Relaxed structures: YZnGa

A uniaxial stress strained YZnGa along [001]. Positive strain is tensile. The atoms and the rest of the lattice relaxed, so that the only stress is the imposed one.

YZnGa (Imm2), relaxed in PBEsol (VASP):
{"group": "Imm2", "cell": {"a": 4.347, "b": 7.1, "c": 7.5}, "sites": [["Ga", "4d", 0, 0.2757, 0.3198], ["Y", "2a", 0, 0, 0.0055], ["Y", "2b", 0, 0.5, 0.9588], ["Zn", "4d", 0, 0.2086, 0.6501]]}

YZnGa (Imm2), -1% uniaxial strain along [001], relaxed in PBEsol (VASP):
{"group": "Imm2", "cell": {"a": 4.358, "b": 7.118, "c": 7.424}, "sites": [["Ga", "4d", 0, 0.2203, 0.32], ["Y", "2a", 0, 0, 0.9565], ["Y", "2b", 0, 0.5, 0.0075], ["Zn", "4d", 0, 0.2938, 0.65]]}

YZnGa (Imm2), -2% uniaxial strain along [001], relaxed in PBEsol (VASP):
{"group": "Imm2", "cell": {"a": 4.372, "b": 7.131, "c": 7.349}, "sites": [["Ga", "4d", 0, 0.2842, 0.3203], ["Y", "2a", 0, 0, 0.0099], ["Y", "2b", 0, 0.5, 0.9539], ["Zn", "4d", 0, 0.2034, 0.6499]]}

YZnGa (Imm2), -3% uniaxial strain along [001], relaxed in PBEsol (VASP):
{"group": "Imm2", "cell": {"a": 4.387, "b": 7.145, "c": 7.274}, "sites": [["Ga", "4d", 0, 0.2879, 0.3204], ["Y", "2a", 0, 0, 0.0119], ["Y", "2b", 0, 0.5, 0.9518], ["Zn", "4d", 0, 0.2012, 0.6498]]}

YZnGa (Imm2), -3% uniaxial strain along [001], other dimensions held, relaxed in PBEsol (VASP):
{"group": "Imm2", "cell": {"a": 4.347, "b": 7.1, "c": 7.274}, "sites": [["Ga", "4d", 0, 0.288, 0.3206], ["Y", "2a", 0, 0, 0.0127], ["Y", "2b", 0, 0.5, 0.951], ["Zn", "4d", 0, 0.201, 0.6496]]}
